Relaxed structures: LiMgAs

One point defect at a time was put into LiMgAs: Mg-on-Li antisite; Mg vacancy; Li-on-Mg antisite. The perfect cell has 48 atoms. Its lattice was held, and the atoms relaxed.

A neutral Mg-on-Li antisite in LiMgAs (F-43m), 48-atom cell, spin-polarized, relaxed in r2SCAN (VASP):
{"group": "I-43m", "cell": {"a": 12.314}, "sites": [["As", "8c", 0.124, 0.124, 0.124], ["As", "24g", 0.1244, 0.3743, 0.3743], ["Li", "6b", 0, 0, 0.5], ["Li", "24g", 0.001, 0.2505, 0.7495], ["Mg", "2a", 0, 0, 0], ["Mg", "8c", 0.2492, 0.2492, 0.7508], ["Mg", "12d", 0, 0.25, 0.5], ["Mg", "12e", 0, 0, 0.2558]]}

A neutral Mg-on-Li antisite in LiMgAs (F-43m), 48-atom cell, spin-polarized, relaxed in PBE (VASP):
{"group": "I-43m", "cell": {"a": 12.408}, "sites": [["As", "8c", 0.1243, 0.1243, 0.1243], ["As", "24g", 0.1243, 0.3743, 0.3743], ["Li", "6b", 0, 0, 0.5], ["Li", "24g", 0.0017, 0.2506, 0.7494], ["Mg", "2a", 0, 0, 0], ["Mg", "8c", 0.2492, 0.2492, 0.7508], ["Mg", "12d", 0, 0.25, 0.5], ["Mg", "12e", 0, 0, 0.2556]]}

A neutral Mg vacancy in LiMgAs (F-43m), 48-atom cell, spin-polarized, relaxed in r2SCAN (VASP):
{"group": "I-43m", "cell": {"a": 12.314}, "sites": [["As", "8c", 0.1301, 0.1301, 0.8699], ["As", "24g", 0.1235, 0.1235, 0.3735], ["Li", "8c", 0.2467, 0.2467, 0.2467], ["Li", "12d", 0, 0.25, 0.5], ["Li", "12e", 0, 0, 0.232], ["Mg", "6b", 0, 0, 0.5], ["Mg", "24g", 0.003, 0.2505, 0.7495]]}

A neutral Mg vacancy in LiMgAs (F-43m), 48-atom cell, spin-polarized, relaxed in PBE (VASP):
{"group": "I-43m", "cell": {"a": 12.408}, "sites": [["As", "8c", 0.1298, 0.1298, 0.8702], ["As", "24g", 0.1234, 0.1234, 0.3734], ["Li", "8c", 0.2467, 0.2467, 0.2467], ["Li", "12d", 0, 0.25, 0.5], ["Li", "12e", 0, 0, 0.2323], ["Mg", "6b", 0, 0, 0.5], ["Mg", "24g", 0.0032, 0.2505, 0.7495]]}

A neutral Li-on-Mg antisite in LiMgAs (F-43m), 48-atom cell, relaxed in r2SCAN (VASP):
{"group": "I-43m", "cell": {"a": 12.314}, "sites": [["As", "8c", 0.126, 0.126, 0.874], ["As", "24g", 0.1245, 0.1245, 0.3745], ["Li", "2a", 0, 0, 0], ["Li", "8c", 0.2498, 0.2498, 0.2498], ["Li", "12d", 0, 0.25, 0.5], ["Li", "12e", 0, 0, 0.2437], ["Mg", "6b", 0, 0, 0.5], ["Mg", "24g", 0.0016, 0.2495, 0.7505]]}

A neutral Li-on-Mg antisite in LiMgAs (F-43m), 48-atom cell, relaxed in PBE (VASP):
{"group": "I-43m", "cell": {"a": 12.408}, "sites": [["As", "8c", 0.1254, 0.1254, 0.8746], ["As", "24g", 0.1245, 0.1245, 0.3745], ["Li", "2a", 0, 0, 0], ["Li", "8c", 0.25, 0.25, 0.25], ["Li", "12d", 0, 0.25, 0.5], ["Li", "12e", 0, 0, 0.2436], ["Mg", "6b", 0, 0, 0.5], ["Mg", "24g", 0.0018, 0.2495, 0.7505]]}
